Relaxed structures: In3Ga4PAs6

In In3Ga4PAs6, one Ga atom in 12 (site 3 of 4) was replaced by Si or Zn. All runs used one cell of 42 atoms, in which the atoms and the lattice relaxed.

In3Ga4PAs6 (Cm), relaxed in r2SCAN:
{"group": "Cm", "cell": {"a": 7.131, "b": 4.117, "c": 23.774, "beta": 95.74}, "sites": [["As", "2a", 0.1076, 0.5, 0.8229], ["As", "2a", 0.1774, 0, 0.5321], ["As", "2a", 0.2474, 0.5, 0.2422], ["As", "2a", 0.3197, 0, 0.9589], ["As", "2a", 0.3953, 0.5, 0.686], ["As", "2a", 0.4653, 0, 0.396], ["Ga", "2a", 0.073, 0.5, 0.719], ["Ga", "2a", 0.1429, 0, 0.4288], ["Ga", "2a", 0.2129, 0.5, 0.1388], ["Ga", "2a", 0.2852, 0, 0.8557], ["In", "2a", 0.0004, 0, 0.0013], ["In", "2a", 0.3582, 0.5, 0.5745], ["In", "2a", 0.4282, 0, 0.2844], ["P", "2a", 0.0364, 0, 0.1094]]}

In3Ga4PAs6 (Cm), relaxed in PBEsol:
{"group": "Cm", "cell": {"a": 7.113, "b": 4.107, "c": 23.731, "beta": 95.74}, "sites": [["As", "2a", 0.0347, 0.5, 0.6042], ["As", "2a", 0.1047, 0, 0.314], ["As", "2a", 0.1803, 0.5, 0.0409], ["As", "2a", 0.2527, 0, 0.758], ["As", "2a", 0.3227, 0.5, 0.4679], ["As", "2a", 0.3924, 0, 0.1771], ["Ga", "2a", 0.2148, 0.5, 0.1443], ["Ga", "2a", 0.2872, 0, 0.8616], ["Ga", "2a", 0.3572, 0.5, 0.5714], ["Ga", "2a", 0.427, 0, 0.2811], ["In", "2a", 0.0718, 0.5, 0.7155], ["In", "2a", 0.1418, 0, 0.4253], ["In", "2a", 0.4994, 0.5, 0.9983], ["P", "2a", 0.4635, 0.5, 0.8905]]}

In3Ga4PAs6 (Cm), relaxed in r2SCAN+D3(BJ):
{"group": "Cm", "cell": {"a": 7.095, "b": 4.096, "c": 23.668, "beta": 95.74}, "sites": [["As", "2a", 0.1076, 0.5, 0.8228], ["As", "2a", 0.1773, 0, 0.5321], ["As", "2a", 0.2473, 0.5, 0.2421], ["As", "2a", 0.3196, 0, 0.9588], ["As", "2a", 0.3954, 0.5, 0.6861], ["As", "2a", 0.4654, 0, 0.396], ["Ga", "2a", 0.073, 0.5, 0.719], ["Ga", "2a", 0.143, 0, 0.4288], ["Ga", "2a", 0.2129, 0.5, 0.1387], ["Ga", "2a", 0.2852, 0, 0.8556], ["In", "2a", 0.0005, 0, 0.0014], ["In", "2a", 0.3582, 0.5, 0.5746], ["In", "2a", 0.4282, 0, 0.2845], ["P", "2a", 0.0365, 0, 0.1095]]}

Si substituting for Ga (site 3 of 4) in In3Ga4PAs6 (Cm), 1 in 12, relaxed in r2SCAN:
42
Lattice="-0.0083 7.1605 0.0018 6.197 -3.5874 0.0018 -2.0733 -1.197 -23.5874" pbc="T T T"
As -0.021 0.002 -22.61
As 4.12 -0.024 -22.608
As 2.064 3.58 -22.611
Ga 0.009 -0.011 -20.175
Ga 4.124 0.008 -20.173
Ga 2.043 3.568 -20.175
As 4.128 -2.394 -19.362
As 2.059 1.191 -19.428
As -0.008 4.77 -19.428
Si 4.115 -2.401 -16.972
Ga 2.045 1.184 -16.992
Ga -0.02 4.761 -16.992
As 2.12 -1.235 -16.208
As -0.073 2.346 -16.204
As 4.119 2.448 -16.206
In 2.081 -1.215 -13.538
In -0.035 2.368 -13.534
In 4.117 2.405 -13.536
As 0.01 -0.015 -12.559
As 4.121 0.012 -12.557
As 2.036 3.564 -12.557
Ga 0.001 -0.006 -10.092
Ga 4.124 -0.001 -10.09
Ga 2.051 3.572 -10.09
As 4.128 -2.393 -9.358
As 2.06 1.189 -9.34
As -0.009 4.772 -9.34
In 4.129 -2.393 -6.709
In 2.058 1.189 -6.695
In -0.009 4.77 -6.695
As 2.066 -1.198 -5.711
As -0.007 2.384 -5.706
As 4.124 2.384 -5.709
Ga 2.067 -1.197 -3.261
Ga -0.004 2.386 -3.254
Ga 4.126 2.383 -3.259
P 0.001 -0.003 -2.582
P 4.126 -0.002 -2.581
P 2.062 3.579 -2.58
In 4.119 0.001 -0.03
In 2.068 3.583 -0.03
In -0.008 7.15 -0.03

Si substituting for Ga (site 3 of 4) in In3Ga4PAs6 (Cm), 1 in 12, relaxed in PBEsol:
42
Lattice="-0.0081 7.14 0.0019 6.1794 -3.577 0.0019 -2.0678 -1.1938 -23.5234" pbc="T T T"
As -0.022 0.002 -22.554
As 4.108 -0.025 -22.552
As 2.058 3.57 -22.556
Ga 0.009 -0.009 -20.121
Ga 4.114 0.007 -20.119
Ga 2.04 3.559 -20.122
As 2.055 1.188 -19.379
As -0.006 4.758 -19.379
As 4.117 -2.386 -19.315
Si 4.103 -2.394 -16.925
Ga 2.039 1.181 -16.946
Ga -0.021 4.748 -16.946
As 2.11 -1.23 -16.16
As -0.071 2.341 -16.157
As 4.107 2.438 -16.158
In 2.076 -1.213 -13.502
In -0.039 2.359 -13.498
In 4.104 2.4 -13.5
As 0.012 -0.017 -12.522
As 4.108 0.014 -12.52
As 2.027 3.552 -12.52
Ga 0.001 -0.006 -10.059
Ga 4.112 -0.001 -10.057
Ga 2.045 3.562 -10.057
As 4.117 -2.386 -9.331
As 2.054 1.186 -9.311
As -0.009 4.758 -9.311
In 4.116 -2.387 -6.692
In 2.052 1.186 -6.677
In -0.01 4.756 -6.677
As 2.06 -1.195 -5.694
As -0.008 2.377 -5.688
As 4.112 2.377 -5.692
Ga 2.061 -1.193 -3.246
Ga -0.004 2.379 -3.238
Ga 4.114 2.377 -3.244
P 0.001 -0.003 -2.579
P 4.115 -0.002 -2.577
P 2.057 3.569 -2.577
In 4.107 0.001 -0.038
In 2.063 3.573 -0.037
In -0.008 7.128 -0.038

Zn substituting for Ga (site 3 of 4) in In3Ga4PAs6 (Cm), 1 in 12, relaxed in r2SCAN:
42
Lattice="0.0007 7.1204 -0.0018 6.1668 -3.5596 -0.0018 -2.0454 -1.1809 -23.6552" pbc="T T T"
As 0.017 0.004 -22.67
As 4.123 0.013 -22.672
As 2.062 3.564 -22.671
Ga -0.008 0.015 -20.207
Ga 4.121 -0.014 -20.209
Ga 2.082 3.575 -20.208
As 4.121 -2.367 -19.435
As 2.065 1.192 -19.444
As 0.01 4.753 -19.444
Zn 4.118 -2.369 -16.977
Ga 2.063 1.191 -16.959
Ga 0.008 4.752 -16.959
As 2.065 -1.183 -16.253
As 0.007 2.377 -16.254
As 4.12 2.38 -16.255
In 2.047 -1.176 -13.647
In 0.018 2.384 -13.647
In 4.117 2.361 -13.648
As -0.005 0.009 -12.595
As 4.117 -0.009 -12.597
As 2.072 3.57 -12.597
Ga 0.001 0.003 -10.16
Ga 4.114 -0.001 -10.162
Ga 2.06 3.563 -10.162
As 4.114 -2.372 -9.371
As 2.059 1.189 -9.378
As 0.003 4.749 -9.378
In 4.113 -2.372 -6.737
In 2.059 1.188 -6.742
In 0.003 4.749 -6.742
As 2.058 -1.184 -5.731
As 0.004 2.376 -5.733
As 4.115 2.374 -5.733
Ga 2.056 -1.186 -3.284
Ga 0.002 2.374 -3.287
Ga 4.113 2.374 -3.286
P 0.001 0.002 -2.59
P 4.114 0 -2.592
P 2.057 3.561 -2.592
In 0 0.006 -0.028
In 4.117 -0.002 -0.03
In 2.052 3.558 -0.03

Zn substituting for Ga (site 3 of 4) in In3Ga4PAs6 (Cm), 1 in 12, relaxed in PBEsol:
42
Lattice="0.0013 7.1036 -0.002 6.1525 -3.5506 -0.002 -2.0399 -1.1777 -23.5617" pbc="T T T"
As 0.017 0.004 -22.583
As 4.114 0.014 -22.585
As 2.058 3.556 -22.584
Ga -0.007 0.015 -20.125
Ga 4.112 -0.013 -20.127
Ga 2.078 3.567 -20.126
As 4.112 -2.361 -19.352
As 2.061 1.19 -19.368
As 0.01 4.741 -19.368
Zn 4.109 -2.363 -16.906
Ga 2.059 1.189 -16.886
Ga 0.009 4.741 -16.886
As 2.069 -1.184 -16.197
As -0.001 2.367 -16.198
As 4.111 2.384 -16.199
In 2.043 -1.172 -13.597
In 0.021 2.38 -13.597
In 4.109 2.356 -13.599
As 4.109 -0.009 -12.551
As 2.069 3.562 -12.552
As -0.005 0.01 -12.55
Ga 0.002 0.003 -10.115
Ga 4.106 0.001 -10.117
Ga 2.057 3.555 -10.117
As 4.105 -2.365 -9.334
As 2.055 1.186 -9.341
As 0.005 4.738 -9.341
In 4.104 -2.365 -6.71
In 2.055 1.186 -6.715
In 0.004 4.738 -6.715
As 2.053 -1.181 -5.706
As 0.005 2.37 -5.708
As 4.106 2.37 -5.708
Ga 2.052 -1.183 -3.26
Ga 0.002 2.369 -3.263
Ga 4.104 2.369 -3.262
P 0.001 0.002 -2.584
P 4.104 0.001 -2.586
P 2.052 3.553 -2.586
In 0 0.006 -0.034
In 4.107 -0.002 -0.036
In 2.048 3.55 -0.036

Zn substituting for Ga (site 3 of 4) in In3Ga4PAs6 (Cm), 1 in 12, relaxed in r2SCAN+D3(BJ):
42
Lattice="0.0004 7.0829 -0.002 6.1342 -3.5411 -0.002 -2.0333 -1.1739 -23.5523" pbc="T T T"
As 0.018 0.004 -22.568
As 4.103 0.014 -22.57
As 2.053 3.546 -22.569
Ga -0.007 0.016 -20.116
Ga 4.1 -0.013 -20.118
Ga 2.072 3.557 -20.117
As 2.056 1.187 -19.359
As 0.011 4.728 -19.359
As 4.101 -2.354 -19.349
Zn 4.097 -2.356 -16.903
Ga 2.053 1.185 -16.886
Ga 0.008 4.727 -16.886
As 2.057 -1.177 -16.186
As 0.007 2.365 -16.187
As 4.099 2.37 -16.188
In 2.037 -1.169 -13.592
In 4.095 2.349 -13.594
In 0.019 2.372 -13.593
As -0.005 0.01 -12.539
As 4.096 -0.009 -12.541
As 2.062 3.551 -12.541
Ga 0.001 0.003 -10.115
Ga 4.092 -0.001 -10.117
Ga 2.049 3.544 -10.117
As 4.092 -2.359 -9.33
As 2.048 1.182 -9.338
As 0.003 4.724 -9.338
In 4.092 -2.36 -6.71
In 2.048 1.182 -6.715
In 0.003 4.724 -6.715
As 2.047 -1.178 -5.703
As 0.004 2.363 -5.706
As 4.093 2.362 -5.705
Ga 2.046 -1.179 -3.267
Ga 0.002 2.362 -3.27
Ga 4.091 2.362 -3.269
P 0.001 0.002 -2.58
P 4.092 0 -2.582
P 2.046 3.542 -2.582
In 0 0.006 -0.031
In 4.095 -0.002 -0.033
In 2.041 3.539 -0.033
